Computed properties of TaMnNi3Rh3 (Amm2)

This crystal was built from TaFeRh6 (P4/mmm) by replacing Fe by Mn, then replacing 50% of the Rh by Ni in an ordered pattern.

Method
We optimised the atoms and lattice with plane-wave r2SCAN in VASP, keeping the symmetry. For comparison we relaxed it with PBEsol (VASP).

Computing times, on virtual CPUs of a shared Intel Xeon server
Method | k-points | One run
r2SCAN (VASP) | 7×7×9 | not given
r2SCAN (GPAW) | 7×7×9 | 11 min on 8 CPUs
PBEsol (VASP) | 7×7×9 | not given
r2SCAN+rVV10 (VASP) | 7×7×9 | not given
One run is the wall time to compute the 8-atom cell from scratch, at fixed geometry with those k-points, plus any analysis of its bands, orbitals and charges, which differs between methods.

r2SCAN tends to overstate a metal's moments. The formation energy's elemental references include antiferromagnetic fcc Mn. The density of states is a broadened average over interpolated bands, and can be 20% or more from the value at the Fermi level itself. Bulk TaMnNi3Rh3 was computed with parallel spins. At its relaxed geometry under PBEsol, one antiparallel start ends about 180 meV per magnetic atom higher, and no other order was tried. That test may not hold for r2SCAN, which finds much larger moments.

Structure
data_TaMnNi3Rh3
_symmetry_space_group_name_H-M 'Amm2'
_symmetry_Int_Tables_number 38
_cell_length_a 3.782
_cell_length_b 7.498
_cell_length_c 7.358
_cell_angle_alpha 90
_cell_angle_beta 90
_cell_angle_gamma 90
loop_
_atom_site_label
_atom_site_fract_x
_atom_site_fract_y
_atom_site_fract_z
Mn1 0 0 0.5014
Rh1 0 0.2589 0.2519
Ni1 0.5 0.2477 0.4997
Ni2 0.5 0 0.7466
Rh2 0.5 0 0.2479
Ta1 0 0 0.0009

Stability
At 0 K, the machine-learned potential MACE-MPA-0 finds no imaginary vibration in a supercell of 64 atoms. Its r2SCAN energy of mixing from TaMnRh6 and TaMnNi6 in the P4/mmm structure is −12 meV/atom.

Properties
Formation energy (eV/atom): r2SCAN gives −0.359, PBEsol gives −0.286
Spin moment per atom (μB): r2SCAN gives 0.71, PBEsol gives 0.50
Volume per atom (Å³): r2SCAN gives 13.04, PBEsol gives 12.67
Density of states within 0.4 eV of E_F (states/eV per atom): r2SCAN gives 0.71, PBEsol gives 0.99

It has no band gap in r2SCAN, and the states at the Fermi level are mainly Rh d and Ni d.